Computed properties of Ca2LuCo7P3 (I-4m2)

Ca2LuCo7P3 was modelled from Ca2ScPt7P3 (I-4m2) by replacing Sc by Lu, then replacing Pt by Co.

Method
The geometry is from PBEsol (420 eV cutoff) under symmetry constraints. Values from the machine-learned potential MACE-MPA-0 follow a separate relaxation.

Computing times, on virtual CPUs of a shared AMD EPYC server
Method | k-points | One run
PBEsol | 7×7×7 | 3.2 min on 1 CPU
r2SCAN | 7×7×7 | 3.2 min on 2 CPUs
HSE06 | 7×7×7 | 2.4 min on 16 CPUs
MACE-MPA-0 | n/a | under 1 s on 1 CPU
PBEsol+DMFT (w2dynamics) | 10×10×10 | not given
One run is the wall time to compute the 13-atom cell from scratch, at fixed geometry with those k-points, plus any analysis of its bands, orbitals and charges, which differs between methods. DMFT's k-points and times are for primitive cells, which can have fewer atoms, and one run covers its bands and all the iterations of its loop.

PBEsol: This metal's shear constants change too much with the k-mesh or smearing to give. The formation energy's elemental references include orthorhombic P. The density of states is a broadened average over interpolated bands, and can be 20% or more from the value at the Fermi level itself. Bulk Ca2LuCo7P3 was computed with parallel spins. At its relaxed geometry under PBEsol, the lower of two antiparallel starts ends within 15 meV per magnetic atom, so the true order is left open.

Structure
Tetragonal, I-4m2 (No. 119), with a = 3.805 Å, c = 24.934 Å
P 2c (0, 1/2, 1/4), 4e (0, 0, 0.3803)
Ca 4e (0, 0, 0.1634)
Lu 2a (0, 0, 0)
Co 2b (0, 0, 1/2), 4e (0, 0, 0.2888), 4f (0, 1/2, 0.0749), 4f (1/2, 0, 0.0747)

Properties
Property | Method and value
Formation energy (eV/atom) | PBEsol gives −0.477, MACE-MPA-0 gives −0.482
Spin moment per atom (μB) | PBEsol gives 0.14
Volume per atom (Å³) | PBEsol gives 13.89, MACE-MPA-0 gives 14.48
Bulk modulus (GPa) | PBEsol gives 144, MACE-MPA-0 gives 133
Density of states within 0.4 eV of E_F (states/eV per atom) | PBEsol gives 1.17
Highest phonon at Γ (cm⁻¹) | PBEsol gives 434, MACE-MPA-0 gives 386

It has no band gap in PBEsol, and the states at the Fermi level are mainly Co d. Dynamical mean-field theory (PBEsol+DMFT in w2dynamics; U = 7.3 eV and J = 0.88 eV on Co d; a static U of 2 eV on P p; no 4f states) describes the paramagnet at 600 K. Such results depend on U and J, and some true Mott insulators stay metals. The paramagnet is a Fermi liquid. It has a mass enhancement of 1.9 and unscreened d moments of up to 0.8 μB.

Stability
At 0 K, PBEsol finds no imaginary vibration at the zone centre, though MACE-MPA-0 finds it unstable, with imaginary vibration in a supercell of 52 atoms (down to 116i cm⁻¹).